Relaxed structures: Pt7Cu2

One point defect at a time was put into Pt7Cu2: Cu vacancy; Pt vacancy (next to 6 Cu and 6 Pt); B interstitial. The perfect cell has 27 atoms. Its lattice was held, and the atoms relaxed.

A neutral Cu vacancy in Pt7Cu2 (P-31m), 27-atom cell, relaxed in r2SCAN:
{"group": "R32", "cell": {"a": 8.209, "c": 20.224}, "sites": [["Cu", "6c", 0, 0, 0.3332], ["Cu", "9d", 0, 0.3312, 0], ["Pt", "9d", 0, 0.6678, 0], ["Pt", "18f", 0.1093, 0.2195, 0.8938], ["Pt", "18f", 0.1098, 0.2216, 0.2251], ["Pt", "18f", 0.1104, 0.5546, 0.2257]]}

A neutral Cu vacancy in Pt7Cu2 (P-31m), 27-atom cell, relaxed in PBEsol:
{"group": "R32", "cell": {"a": 8.171, "c": 20.075}, "sites": [["Cu", "6c", 0, 0, 0.3332], ["Cu", "9d", 0, 0.3315, 0], ["Pt", "9d", 0, 0.668, 0], ["Pt", "18f", 0.1094, 0.2196, 0.8933], ["Pt", "18f", 0.11, 0.2216, 0.2248], ["Pt", "18f", 0.1104, 0.5547, 0.2254]]}

A neutral Pt vacancy (next to 6 Cu and 6 Pt) in Pt7Cu2 (P-31m), 27-atom cell, relaxed in r2SCAN:
{"group": "R-3m", "cell": {"a": 8.209, "c": 20.224}, "sites": [["Cu", "18f", 0, 0.3311, 0], ["Pt", "6c", 0, 0, 0.3327], ["Pt", "18h", 0.1078, 0.5539, 0.226], ["Pt", "18h", 0.1095, 0.2191, 0.8967], ["Pt", "18h", 0.111, 0.5555, 0.8907]]}

A neutral Pt vacancy (next to 6 Cu and 6 Pt) in Pt7Cu2 (P-31m), 27-atom cell, relaxed in PBEsol:
{"group": "R-3m", "cell": {"a": 8.171, "c": 20.075}, "sites": [["Cu", "18f", 0, 0.3314, 0], ["Pt", "6c", 0, 0, 0.3326], ["Pt", "18h", 0.1081, 0.5541, 0.2257], ["Pt", "18h", 0.1097, 0.2194, 0.8959], ["Pt", "18h", 0.111, 0.5555, 0.8904]]}

A neutral B interstitial in Pt7Cu2 (P-31m), 27-atom cell, relaxed in r2SCAN:
{"group": "R-3m", "cell": {"a": 8.209, "c": 20.224}, "sites": [["B", "3b", 0, 0, 0.5], ["Cu", "18f", 0, 0.3347, 0], ["Pt", "3a", 0, 0, 0], ["Pt", "6c", 0, 0, 0.3319], ["Pt", "18h", 0.1009, 0.5504, 0.229], ["Pt", "18h", 0.1089, 0.5544, 0.5589], ["Pt", "18h", 0.1107, 0.2215, 0.225]]}

A neutral B interstitial in Pt7Cu2 (P-31m), 27-atom cell, relaxed in PBEsol:
{"group": "R-3m", "cell": {"a": 8.171, "c": 20.075}, "sites": [["B", "3b", 0, 0, 0.5], ["Cu", "18f", 0, 0.3349, 0], ["Pt", "3a", 0, 0, 0], ["Pt", "6c", 0, 0, 0.3317], ["Pt", "18h", 0.1007, 0.5503, 0.2291], ["Pt", "18h", 0.109, 0.5545, 0.5587], ["Pt", "18h", 0.1109, 0.2218, 0.2245]]}
